Relaxed structures: Y4Sn3Si5

In Y4Sn3Si5, every Sn atom was replaced by Ge or Pb. Each began in the structure of Y4Sn3Si5, and the atoms and the lattice relaxed within its symmetry.

Y4Sn3Si5 (C2), relaxed in r2SCAN (our DFT code):
{"group": "C2", "cell": {"a": 5.666, "b": 17.277, "c": 5.645, "beta": 90.99}, "sites": [["Si", "2a", 0, 0.0517, 0], ["Si", "2a", 0, 0.9154, 0], ["Si", "2b", 0, 0.5779, 0.5], ["Si", "4c", 0.2361, 0.8307, 0.2382], ["Sn", "2b", 0, 0.4221, 0.5], ["Sn", "4c", 0.2339, 0.1657, 0.766], ["Y", "2a", 0, 0.4985, 0], ["Y", "2b", 0, 0.9953, 0.5], ["Y", "4c", 0.2497, 0.2732, 0.2532]]}

Y4Sn3Si5 (C2), relaxed in optPBE-vdW (VASP):
{"group": "C2", "cell": {"a": 5.676, "b": 17.583, "c": 5.656, "beta": 91.06}, "sites": [["Si", "2a", 0, 0.051, 0], ["Si", "2a", 0, 0.9158, 0], ["Si", "2b", 0, 0.5763, 0.5], ["Si", "4c", 0.2359, 0.8299, 0.2373], ["Sn", "2b", 0, 0.422, 0.5], ["Sn", "4c", 0.2345, 0.1661, 0.7661], ["Y", "2a", 0, 0.4987, 0], ["Y", "2b", 0, 0.9955, 0.5], ["Y", "4c", 0.2492, 0.2744, 0.2543]]}

Y4Si5Ge3 (C2), relaxed in PBEsol (our DFT code):
{"group": "C2", "cell": {"a": 5.54, "b": 15.331, "c": 5.541, "beta": 90.74}, "sites": [["Ge", "2b", 0, 0.5816, 0.5], ["Ge", "4c", 0.2467, 0.8298, 0.2474], ["Si", "2a", 0, 0.0821, 0], ["Si", "2a", 0, 0.9265, 0], ["Si", "2b", 0, 0.4202, 0.5], ["Si", "4c", 0.2451, 0.1672, 0.7547], ["Y", "2a", 0, 0.5023, 0], ["Y", "2b", 0, 0.0022, 0.5], ["Y", "4c", 0.2492, 0.2455, 0.251]]}

Y4Si5Ge3 (C2), relaxed in optPBE-vdW (VASP):
{"group": "C2", "cell": {"a": 5.586, "b": 15.897, "c": 5.588, "beta": 90.06}, "sites": [["Ge", "2b", 0, 0.5788, 0.5], ["Ge", "4c", 0.2448, 0.8304, 0.2452], ["Si", "2a", 0, 0.0822, 0], ["Si", "2a", 0, 0.9295, 0], ["Si", "2b", 0, 0.4185, 0.5], ["Si", "4c", 0.2456, 0.1684, 0.7539], ["Y", "2a", 0, 0.5024, 0], ["Y", "2b", 0, 0.0024, 0.5], ["Y", "4c", 0.2494, 0.2443, 0.2519]]}

Y4Si5Ge3 (C2), relaxed in HSE06 (our DFT code):
{"group": "C2", "cell": {"a": 5.564, "b": 15.542, "c": 5.566, "beta": 90.38}, "sites": [["Ge", "2b", 0, 0.5809, 0.5], ["Ge", "4c", 0.2463, 0.8306, 0.2469], ["Si", "2a", 0, 0.0819, 0], ["Si", "2a", 0, 0.927, 0], ["Si", "2b", 0, 0.4194, 0.5], ["Si", "4c", 0.2448, 0.1674, 0.7546], ["Y", "2a", 0, 0.5019, 0], ["Y", "2b", 0, 0.0018, 0.5], ["Y", "4c", 0.2495, 0.2455, 0.2511]]}

Y4Pb3Si5 (C2), relaxed in PBEsol (our DFT code):
{"group": "C2", "cell": {"a": 5.626, "b": 17.881, "c": 5.606, "beta": 91.06}, "sites": [["Pb", "2b", 0, 0.4224, 0.5], ["Pb", "4c", 0.232, 0.1666, 0.7694], ["Si", "2a", 0, 0.0454, 0], ["Si", "2a", 0, 0.9143, 0], ["Si", "2b", 0, 0.5739, 0.5], ["Si", "4c", 0.2339, 0.8292, 0.2345], ["Y", "2a", 0, 0.4985, 0], ["Y", "2b", 0, 0.9946, 0.5], ["Y", "4c", 0.2493, 0.2797, 0.2552]]}

Y4Pb3Si5 (C2), relaxed in optPBE-vdW (VASP):
{"group": "C2", "cell": {"a": 5.704, "b": 18.444, "c": 5.682, "beta": 91.31}, "sites": [["Pb", "2b", 0, 0.4226, 0.5], ["Pb", "4c", 0.2335, 0.1668, 0.7711], ["Si", "2a", 0, 0.0415, 0], ["Si", "2a", 0, 0.9126, 0], ["Si", "2b", 0, 0.5724, 0.5], ["Si", "4c", 0.2328, 0.8286, 0.2341], ["Y", "2a", 0, 0.5004, 0], ["Y", "2b", 0, 0.9957, 0.5], ["Y", "4c", 0.2478, 0.282, 0.256]]}

Y4Pb3Si5 (C2), relaxed in HSE06 (our DFT code):
{"group": "C2", "cell": {"a": 5.688, "b": 18.015, "c": 5.657, "beta": 91.29}, "sites": [["Pb", "2b", 0, 0.423, 0.5], ["Pb", "4c", 0.2311, 0.1657, 0.7704], ["Si", "2a", 0, 0.0432, 0], ["Si", "2a", 0, 0.9132, 0], ["Si", "2b", 0, 0.575, 0.5], ["Si", "4c", 0.2327, 0.8297, 0.235], ["Y", "2a", 0, 0.4997, 0], ["Y", "2b", 0, 0.9937, 0.5], ["Y", "4c", 0.2487, 0.2807, 0.2542]]}

Y4Si5Ge3 (C2), held on the lattice of Y4Sn3Si5, relaxed in r2SCAN (our DFT code):
{"group": "C2", "cell": {"a": 5.666, "b": 17.275, "c": 5.645, "beta": 90.98}, "sites": [["Ge", "2b", 0, 0.425, 0.5], ["Ge", "4c", 0.2426, 0.1625, 0.7573], ["Si", "2a", 0, 0.0627, 0], ["Si", "2a", 0, 0.9188, 0], ["Si", "2b", 0, 0.5823, 0.5], ["Si", "4c", 0.2456, 0.8345, 0.2473], ["Y", "2a", 0, 0.4933, 0], ["Y", "2b", 0, 0.993, 0.5], ["Y", "4c", 0.2491, 0.2653, 0.2509]]}

Y4Si5Ge3 (C2), held on the lattice of Y4Sn3Si5, relaxed in PBEsol (our DFT code):
{"group": "C2", "cell": {"a": 5.592, "b": 17.185, "c": 5.577, "beta": 90.94}, "sites": [["Ge", "2b", 0, 0.4236, 0.5], ["Ge", "4c", 0.244, 0.1666, 0.7566], ["Si", "2a", 0, 0.0651, 0], ["Si", "2a", 0, 0.9189, 0], ["Si", "2b", 0, 0.581, 0.5], ["Si", "4c", 0.2463, 0.832, 0.2474], ["Y", "2a", 0, 0.4934, 0], ["Y", "2b", 0, 0.9933, 0.5], ["Y", "4c", 0.2497, 0.2637, 0.2514]]}

Y4Si5Ge3 (C2), held on the lattice of Y4Sn3Si5, relaxed in optPBE-vdW (VASP):
{"group": "C2", "cell": {"a": 5.676, "b": 17.585, "c": 5.656, "beta": 91.07}, "sites": [["Ge", "2b", 0, 0.426, 0.5], ["Ge", "4c", 0.2411, 0.1646, 0.7594], ["Si", "2a", 0, 0.0598, 0], ["Si", "2a", 0, 0.9172, 0], ["Si", "2b", 0, 0.5839, 0.5], ["Si", "4c", 0.2464, 0.8328, 0.2482], ["Y", "2a", 0, 0.4924, 0], ["Y", "2b", 0, 0.9919, 0.5], ["Y", "4c", 0.2495, 0.2671, 0.2513]]}

Y4Si5Ge3 (C2), held on the lattice of Y4Sn3Si5, relaxed in HSE06 (our DFT code):
{"group": "C2", "cell": {"a": 5.646, "b": 17.303, "c": 5.624, "beta": 91.11}, "sites": [["Ge", "2b", 0, 0.4254, 0.5], ["Ge", "4c", 0.2425, 0.1601, 0.7575], ["Si", "2a", 0, 0.0626, 0], ["Si", "2a", 0, 0.9199, 0], ["Si", "2b", 0, 0.5791, 0.5], ["Si", "4c", 0.2452, 0.8352, 0.247], ["Y", "2a", 0, 0.492, 0], ["Y", "2b", 0, 0.9917, 0.5], ["Y", "4c", 0.2487, 0.2693, 0.2503]]}
